Computed properties of In5AlP6 (Pmm2)

The starting structure is that of InP (F-43m), with 1/6 of the In replaced by Al in one ordered arrangement.

Method
We optimised the atoms and lattice with plane-wave r2SCAN in VASP, keeping the symmetry. For comparison we relaxed it with PBEsol (VASP) and the machine-learned potential PET-OMat-S.

Computing times, on virtual CPUs of a shared Intel Xeon server
Method | k-points | One run
r2SCAN (VASP) | 6×2×4 | not given
r2SCAN (GPAW) | 6×2×4 | 4.2 min on 8 CPUs
PBEsol (VASP) | 6×2×4 | not given
r2SCAN+D3(BJ) (GPAW) | 6×2×4 | 5.9 min on 8 CPUs
PBE0@PBE (GPAW) | 3×1×3 | 74 s on 2 CPUs
G0W0@PBE (VASP) | 3×1×2 | not given
PET-OMat-S | n/a | under 1 s on 1 CPU
One run is the wall time to compute the 12-atom cell from scratch, at fixed geometry with those k-points, plus any analysis of its bands, orbitals and charges, which differs between methods.

The formation energy's elemental references include orthorhombic P.

Properties
Property | Method and value
Band gap (eV) | r2SCAN gives 1.36, PBEsol gives 0.87
Formation energy (eV/atom) | r2SCAN gives −0.425, PBEsol gives −0.258, PET-OMat-S gives −0.292
Volume per atom (Å³) | r2SCAN gives 24.75, PBEsol gives 24.47, PET-OMat-S gives 25.37
Bulk modulus (GPa) | PBEsol gives 70, PET-OMat-S gives 62

In r2SCAN the gap is direct; the valence edge is mainly P p; the conduction edge is mainly P s and In s. The hybrid PBE0@PBE in the program GPAW disagrees on the band gap, giving 2.32 eV. The tight-binding model GFN1-xTB has no result, as it failed a test of convergence.

Stability
At 0 K, PBEsol finds no imaginary vibration at the zone centre.

Structure
The crystal is orthorhombic (Pmm2). Its primitive cell in POSCAR format:
In5AlP6
1.0
4.1209 0 0
0 12.38 0
0 0 5.822
Al P In
1 6 5
Direct
0.5 0.5 0.5034
0 0.5 0.2834
0.5 0.6556 0.7417
0 0.8303 0.2438
0.5 0 0.7435
0 0.1697 0.2438
0.5 0.3444 0.7417
0 0 0.9981
0.5 0.1714 0.4992
0 0.3408 0.0012
0 0.6592 0.0012
0.5 0.8286 0.4992